Computed properties of YAlCl6 (C2)

The starting structure is a calculated one from the Open Quantum Materials Database.

Method
We optimised the atoms and lattice with plane-wave HSE06+D3 in VASP, keeping the symmetry. We then ran r2SCAN+rVV10 (VASP) on the result. For comparison we relaxed it with r2SCAN+D3(BJ) (VASP) and the machine-learned potential PET-OMat-S+D3(BJ).

Computing times, on virtual CPUs of a shared Intel Xeon server
Method | k-points | One run
HSE06+D3 (VASP) | 3×3×3 | 5.1 min on 8 CPUs
r2SCAN+D3(BJ) (VASP) | 5×5×4 | 5.2 min on 1 CPU
r2SCAN+rVV10 (VASP) | 5×5×4 | 6.7 min on 1 CPU
v2-sregTM (VASP) | 5×5×4 | 4.6 min on 1 CPU
B3LYP (VASP) | 3×3×2 | 2.4 min on 6 CPUs
HSE06+BSE (VASP) | 4×4×4 | 17 min on 16 CPUs
PET-OMat-S+D3(BJ) | n/a | under 1 s on 1 CPU
One run is the wall time to compute the 8-atom cell from scratch, at fixed geometry with those k-points, plus any analysis of its bands, orbitals and charges, which differs between methods. Semilocal runs correct the energies, forces and stresses of HSE06+D3 (VASP) for a coarse k-mesh, and a single run's time leaves them out. The time of a method with +BSE in its name includes its semilocal bands and screening, but not the run whose gap it borrows.

HSE06+D3 (VASP): In tests on layered crystals, this functional mostly had a layer's own lattice within 1%, but put the layers 2 to 3% too far apart. The HSE06+D3 k-mesh is coarse, which can put its gap about 0.05 eV off.

Properties
Property | Method and value
Band gap (eV) | HSE06+D3 gives 5.99, r2SCAN+D3(BJ) gives 5.02, r2SCAN+rVV10 gives 5.13
Formation energy (eV/atom) | r2SCAN+D3(BJ) gives −2.226, PET-OMat-S+D3(BJ) gives −2.196
Volume per atom (Å³) | HSE06+D3 gives 27.11, r2SCAN+D3(BJ) gives 25.78, PET-OMat-S+D3(BJ) gives 26.00
Bulk modulus (GPa) | PET-OMat-S+D3(BJ) gives 16
Harmonic-mean electron mass (m_e) | r2SCAN+D3(BJ) gives 1.235

In HSE06+D3 the conduction edge is mainly Y d and Al s. Excitons were added by the Bethe-Salpeter equation (HSE06+BSE, in VASP), on PBEsol bands moved rigidly to the gap of HSE06+D3. In tests, such excitons' binding energies lay up to 35% above those of published calculations. The ions are held still. In a polar crystal their screening weakens the real binding, at times severalfold if it is well under 1 eV. The equation's k-mesh and limited bands can put its refractive index 5% off, or 10% near the absorption edge. HSE06's gap is often 1 to 3 eV too narrow in a wide-gap crystal, and about 1 eV in a thin film, which puts the excitons too low by as much, and an index up to 15% too high. In HSE06+BSE, the lowest direct exciton's binding energy is 1.46 eV, the lowest bright exciton's energy is 4.76 eV and the mean refractive index at 589 nm is 1.89. The binding energy counts from the smallest direct gap, and that exciton is dark or weak.

Stability
At 0 K, PET-OMat-S+D3(BJ) finds no imaginary vibration in a supercell of 64 atoms.

Structure
data_YAlCl6
_symmetry_space_group_name_H-M 'C2'
_symmetry_Int_Tables_number 5
_cell_length_a 6.442
_cell_length_b 11.163
_cell_length_c 6.411
_cell_angle_alpha 90
_cell_angle_beta 109.83
_cell_angle_gamma 90
loop_
_atom_site_label
_atom_site_fract_x
_atom_site_fract_y
_atom_site_fract_z
Al1 0 0.3318 0
Cl1 0.2154 0.1835 0.2301
Cl2 0.2185 0.3358 0.7768
Cl3 0.2292 0.4769 0.2278
Y1 0 0.9996 0

Y has 6 Cl at 2.63 to 2.64 Å; Al has 6 Cl at 2.32 to 2.34 Å.